Relaxed structures: Ca2Zn4InGa3

In Ca2Zn4InGa3, one Zn atom in 12 (site 1 of 3) was replaced by Li or Sn. All runs used one cell of 30 atoms, in which the atoms and the lattice relaxed.

Ca2Zn4InGa3 (C222), relaxed in r2SCAN:
{"group": "C222", "cell": {"a": 5.957, "b": 5.967, "c": 11.064}, "sites": [["Ca", "4k", 0.25, 0.25, 0.7627], ["Ga", "2d", 0, 0, 0.5], ["Ga", "4k", 0.25, 0.25, 0.1302], ["In", "2c", 0, 0.5, 0.5], ["Zn", "2a", 0, 0, 0], ["Zn", "2b", 0, 0.5, 0], ["Zn", "4k", 0.25, 0.25, 0.3507]]}

Ca2Zn4InGa3 (C222), relaxed in PBEsol:
{"group": "C222", "cell": {"a": 5.913, "b": 5.922, "c": 11.012}, "sites": [["Ca", "4k", 0.25, 0.25, 0.7626], ["Ga", "2d", 0, 0, 0.5], ["Ga", "4k", 0.25, 0.25, 0.1303], ["In", "2c", 0, 0.5, 0.5], ["Zn", "2a", 0, 0, 0], ["Zn", "2b", 0, 0.5, 0], ["Zn", "4k", 0.25, 0.25, 0.3503]]}

Ca2Zn4InGa3 (C222), relaxed in r2SCAN+SOC:
{"group": "C222", "cell": {"a": 5.956, "b": 5.966, "c": 11.06}, "sites": [["Ca", "4k", 0.25, 0.25, 0.7625], ["Ga", "2d", 0, 0, 0.5], ["Ga", "4k", 0.25, 0.25, 0.1302], ["In", "2c", 0, 0.5, 0.5], ["Zn", "2a", 0, 0, 0], ["Zn", "2b", 0, 0.5, 0], ["Zn", "4k", 0.25, 0.25, 0.3508]]}

Ca2Zn4InGa3 (C222), relaxed in HISS:
{"group": "C222", "cell": {"a": 5.978, "b": 5.989, "c": 11.215}, "sites": [["Ca", "4k", 0.25, 0.25, 0.763], ["Ga", "2d", 0, 0, 0.5], ["Ga", "4k", 0.25, 0.25, 0.131], ["In", "2c", 0, 0.5, 0.5], ["Zn", "2a", 0, 0, 0], ["Zn", "2b", 0, 0.5, 0], ["Zn", "4k", 0.25, 0.25, 0.3506]]}

Ca2Zn4InGa3 (C222), relaxed in HSE06:
{"group": "C222", "cell": {"a": 6.005, "b": 6.016, "c": 11.253}, "sites": [["Ca", "4k", 0.25, 0.25, 0.7627], ["Ga", "2d", 0, 0, 0.5], ["Ga", "4k", 0.25, 0.25, 0.1309], ["In", "2c", 0, 0.5, 0.5], ["Zn", "2a", 0, 0, 0], ["Zn", "2b", 0, 0.5, 0], ["Zn", "4k", 0.25, 0.25, 0.3504]]}

Li substituting for Zn (site 1 of 3) in Ca2Zn4InGa3 (C222), 1 in 12, relaxed in r2SCAN:
{"group": "C222", "cell": {"a": 5.97, "b": 17.985, "c": 11.054}, "sites": [["Ca", "4k", 0.25, 0.25, 0.2369], ["Ca", "8l", 0.2498, 0.4162, 0.7619], ["Ga", "2d", 0, 0, 0.5], ["Ga", "4h", 0, 0.3329, 0.5], ["Ga", "4k", 0.25, 0.25, 0.8705], ["Ga", "8l", 0.2459, 0.4156, 0.129], ["In", "2c", 0, 0.5, 0.5], ["In", "4h", 0, 0.1665, 0.5], ["Li", "2a", 0, 0, 0], ["Zn", "2b", 0, 0.5, 0], ["Zn", "4g", 0, 0.1646, 0], ["Zn", "4g", 0, 0.3317, 0], ["Zn", "4k", 0.25, 0.25, 0.649], ["Zn", "8l", 0.2492, 0.4165, 0.3501]]}

Li substituting for Zn (site 1 of 3) in Ca2Zn4InGa3 (C222), 1 in 12, relaxed in PBEsol:
{"group": "C222", "cell": {"a": 5.924, "b": 17.837, "c": 11.005}, "sites": [["Ca", "4k", 0.25, 0.25, 0.237], ["Ca", "8l", 0.2495, 0.4162, 0.7615], ["Ga", "2d", 0, 0, 0.5], ["Ga", "4h", 0, 0.333, 0.5], ["Ga", "4k", 0.25, 0.25, 0.8704], ["Ga", "8l", 0.2469, 0.416, 0.129], ["In", "2c", 0, 0.5, 0.5], ["In", "4h", 0, 0.1665, 0.5], ["Li", "2a", 0, 0, 0], ["Zn", "2b", 0, 0.5, 0], ["Zn", "4g", 0, 0.1647, 0], ["Zn", "4g", 0, 0.3319, 0], ["Zn", "4k", 0.25, 0.25, 0.6496], ["Zn", "8l", 0.2493, 0.4165, 0.3496]]}

Li substituting for Zn (site 1 of 3) in Ca2Zn4InGa3 (C222), 1 in 12, relaxed in r2SCAN+SOC:
{"group": "C222", "cell": {"a": 5.97, "b": 17.977, "c": 11.05}, "sites": [["Ca", "4k", 0.25, 0.25, 0.237], ["Ca", "8l", 0.2497, 0.4162, 0.7619], ["Ga", "2d", 0, 0, 0.5], ["Ga", "4h", 0, 0.3329, 0.5], ["Ga", "4k", 0.25, 0.25, 0.8704], ["Ga", "8l", 0.2458, 0.4155, 0.129], ["In", "2c", 0, 0.5, 0.5], ["In", "4h", 0, 0.1664, 0.5], ["Li", "2a", 0, 0, 0], ["Zn", "2b", 0, 0.5, 0], ["Zn", "4g", 0, 0.1647, 0], ["Zn", "4g", 0, 0.3316, 0], ["Zn", "4k", 0.25, 0.25, 0.6489], ["Zn", "8l", 0.2493, 0.4166, 0.3501]]}

Li substituting for Zn (site 1 of 3) in Ca2Zn4InGa3 (C222), 1 in 12, relaxed in HISS:
{"group": "C222", "cell": {"a": 5.986, "b": 18.038, "c": 11.223}, "sites": [["Ca", "4k", 0.25, 0.25, 0.2365], ["Ca", "8l", 0.2493, 0.4163, 0.7621], ["Ga", "2d", 0, 0, 0.5], ["Ga", "4h", 0, 0.3328, 0.5], ["Ga", "4k", 0.25, 0.25, 0.8688], ["Ga", "8l", 0.2467, 0.4155, 0.1298], ["In", "2c", 0, 0.5, 0.5], ["In", "4h", 0, 0.1665, 0.5], ["Li", "2a", 0, 0, 0], ["Zn", "2b", 0, 0.5, 0], ["Zn", "4g", 0, 0.1651, 0], ["Zn", "4g", 0, 0.3314, 0], ["Zn", "4k", 0.25, 0.25, 0.649], ["Zn", "8l", 0.2493, 0.4166, 0.3498]]}

Li substituting for Zn (site 1 of 3) in Ca2Zn4InGa3 (C222), 1 in 12, relaxed in HSE06:
{"group": "C222", "cell": {"a": 6.011, "b": 18.114, "c": 11.257}, "sites": [["Ca", "4k", 0.25, 0.25, 0.2365], ["Ca", "8l", 0.2492, 0.4162, 0.7621], ["Ga", "2d", 0, 0, 0.5], ["Ga", "4h", 0, 0.3329, 0.5], ["Ga", "4k", 0.25, 0.25, 0.8693], ["Ga", "8l", 0.2476, 0.416, 0.1296], ["In", "2c", 0, 0.5, 0.5], ["In", "4h", 0, 0.1664, 0.5], ["Li", "2a", 0, 0, 0], ["Zn", "2b", 0, 0.5, 0], ["Zn", "4g", 0, 0.1648, 0], ["Zn", "4g", 0, 0.3318, 0], ["Zn", "4k", 0.25, 0.25, 0.6493], ["Zn", "8l", 0.2493, 0.4166, 0.3495]]}

Sn substituting for Zn (site 1 of 3) in Ca2Zn4InGa3 (C222), 1 in 12, relaxed in r2SCAN:
{"group": "C222", "cell": {"a": 5.985, "b": 18.014, "c": 11.147}, "sites": [["Ca", "4k", 0.25, 0.25, 0.2418], ["Ca", "8l", 0.2491, 0.0839, 0.7563], ["Ga", "2d", 0, 0, 0.5], ["Ga", "4h", 0, 0.3337, 0.5], ["Ga", "4k", 0.25, 0.25, 0.8659], ["Ga", "8l", 0.2356, 0.4111, 0.1365], ["In", "2c", 0, 0.5, 0.5], ["In", "4h", 0, 0.1671, 0.5], ["Sn", "2a", 0, 0, 0], ["Zn", "2b", 0, 0.5, 0], ["Zn", "4g", 0, 0.171, 0], ["Zn", "4g", 0, 0.3308, 0], ["Zn", "4k", 0.25, 0.25, 0.6471], ["Zn", "8l", 0.2481, 0.0829, 0.3541]]}

Sn substituting for Zn (site 1 of 3) in Ca2Zn4InGa3 (C222), 1 in 12, relaxed in PBEsol:
{"group": "C222", "cell": {"a": 5.941, "b": 17.886, "c": 11.089}, "sites": [["Ca", "4k", 0.25, 0.25, 0.2421], ["Ca", "8l", 0.2485, 0.0838, 0.7565], ["Ga", "2d", 0, 0, 0.5], ["Ga", "4h", 0, 0.3336, 0.5], ["Ga", "4k", 0.25, 0.25, 0.8655], ["Ga", "8l", 0.2345, 0.4108, 0.1367], ["In", "2c", 0, 0.5, 0.5], ["In", "4h", 0, 0.1671, 0.5], ["Sn", "2a", 0, 0, 0], ["Zn", "2b", 0, 0.5, 0], ["Zn", "4g", 0, 0.1707, 0], ["Zn", "4g", 0, 0.3303, 0], ["Zn", "4k", 0.25, 0.25, 0.6474], ["Zn", "8l", 0.248, 0.0828, 0.3537]]}

Sn substituting for Zn (site 1 of 3) in Ca2Zn4InGa3 (C222), 1 in 12, relaxed in r2SCAN+SOC:
{"group": "C222", "cell": {"a": 5.983, "b": 18.009, "c": 11.144}, "sites": [["Ca", "4k", 0.25, 0.25, 0.2418], ["Ca", "8l", 0.2491, 0.0839, 0.7562], ["Ga", "2d", 0, 0, 0.5], ["Ga", "4h", 0, 0.3336, 0.5], ["Ga", "4k", 0.25, 0.25, 0.8659], ["Ga", "8l", 0.2357, 0.4112, 0.1365], ["In", "2c", 0, 0.5, 0.5], ["In", "4h", 0, 0.1672, 0.5], ["Sn", "2a", 0, 0, 0], ["Zn", "2b", 0, 0.5, 0], ["Zn", "4g", 0, 0.171, 0], ["Zn", "4g", 0, 0.3308, 0], ["Zn", "4k", 0.25, 0.25, 0.6472], ["Zn", "8l", 0.2482, 0.0829, 0.3542]]}

Sn substituting for Zn (site 1 of 3) in Ca2Zn4InGa3 (C222), 1 in 12, relaxed in HISS:
{"group": "C222", "cell": {"a": 5.948, "b": 17.871, "c": 11.457}, "sites": [["Ca", "4k", 0.25, 0.25, 0.2417], ["Ca", "8l", 0.2484, 0.0838, 0.7561], ["Ga", "2d", 0, 0, 0.5], ["Ga", "4h", 0, 0.3337, 0.5], ["Ga", "4k", 0.25, 0.25, 0.8637], ["Ga", "8l", 0.2378, 0.4119, 0.1379], ["In", "2c", 0, 0.5, 0.5], ["In", "4h", 0, 0.1672, 0.5], ["Sn", "2a", 0, 0, 0], ["Zn", "2b", 0, 0.5, 0], ["Zn", "4g", 0, 0.1718, 0], ["Zn", "4g", 0, 0.3321, 0], ["Zn", "4k", 0.25, 0.25, 0.6489], ["Zn", "8l", 0.248, 0.0827, 0.3524]]}

Sn substituting for Zn (site 1 of 3) in Ca2Zn4InGa3 (C222), 1 in 12, relaxed in HSE06:
{"group": "C222", "cell": {"a": 5.989, "b": 18.002, "c": 11.463}, "sites": [["Ca", "4k", 0.25, 0.25, 0.2417], ["Ca", "8l", 0.2483, 0.0838, 0.7563], ["Ga", "2d", 0, 0, 0.5], ["Ga", "4h", 0, 0.3337, 0.5], ["Ga", "4k", 0.25, 0.25, 0.8641], ["Ga", "8l", 0.2371, 0.4118, 0.1377], ["In", "2c", 0, 0.5, 0.5], ["In", "4h", 0, 0.1672, 0.5], ["Sn", "2a", 0, 0, 0], ["Zn", "2b", 0, 0.5, 0], ["Zn", "4g", 0, 0.1714, 0], ["Zn", "4g", 0, 0.3318, 0], ["Zn", "4k", 0.25, 0.25, 0.6488], ["Zn", "8l", 0.248, 0.0827, 0.3525]]}
